Computed properties of Ta3Nb2CrC6 (P3m1)

The starting structure is that of TaC (Fm-3m), with 1/6 of the Ta replaced by Cr and 1/3 of the Ta replaced by Nb in one ordered arrangement.

Structure relaxed by PBEsol in the program GPAW. Also run on that structure: r2SCAN (Quantum ESPRESSO). Relaxed separately: the machine-learned potential PET-OMat-S.

Computing times, on virtual CPUs of a shared Intel Xeon server
Method | k-points | One run
PBEsol (GPAW) | 12×12×2 | 2.3 min on 8 CPUs
r2SCAN (Quantum ESPRESSO) | 12×12×2 | not given
MS-PBEl (VASP) | 12×12×2 | not given
PET-OMat-S | n/a | under 1 s on 1 CPU
PBEsol+DMFT (w2dynamics) | 12×12×2 | not given
One run is the wall time to compute the 12-atom cell from scratch, at fixed geometry with those k-points, plus any analysis of its bands, orbitals and charges, which differs between methods. DMFT's k-points and times are for primitive cells, which can have fewer atoms, and one run covers its bands and all the iterations of its loop.

The formation energy's elemental references include diamond-cubic C. The density of states is a broadened average over interpolated bands, and can be 20% or more from the value at the Fermi level itself. The spins were started parallel, and another order may lie lower.

The crystal is trigonal (P3m1). Its primitive cell in extended XYZ format, in Å:
12
Lattice="2.7077 1.5633 0 -2.7077 1.5633 0 0 0 14.9968" pbc="T T T"
C 0.903 1.563 1.413
C 0 0 3.584
C -0.903 1.563 6.129
C 0.903 1.563 8.699
C 0 0 11.286
C -0.903 1.563 13.877
Cr -0.903 1.563 2.505
Nb -0.903 1.563 10.001
Nb 0.903 1.563 12.559
Ta 0 0 0.173
Ta 0.903 1.563 4.82
Ta 0 0 7.435

At 0 K, PET-OMat-S finds no imaginary vibration in a supercell of 48 atoms.

Property | Method and value
Formation energy (eV/atom) | PBEsol gives −0.521, PET-OMat-S gives −0.455
Spin moment per atom (μB) | PBEsol gives 0.13, r2SCAN gives 0.18
Volume per atom (Å³) | PBEsol gives 10.58, PET-OMat-S gives 10.91
Bulk modulus (GPa) | PET-OMat-S gives 274
Density of states within 0.4 eV of E_F (states/eV per atom) | PBEsol gives 0.40, r2SCAN gives 0.30

It has no band gap in PBEsol, and the states at the Fermi level are mainly Cr d, Ta d and Nb d. Dynamical mean-field theory (PBEsol+DMFT in w2dynamics; U = 4.5 eV and J = 0.7 eV on Cr d; U = 3 eV and J = 0.48 eV on Nb d) describes the paramagnet at 600 K. Such results depend on U and J. The paramagnet is a metal whose quasiparticles are damped, so its mass enhancement is rough. It has a mass enhancement of 2.5 and unscreened d moments of up to 1.3 μB.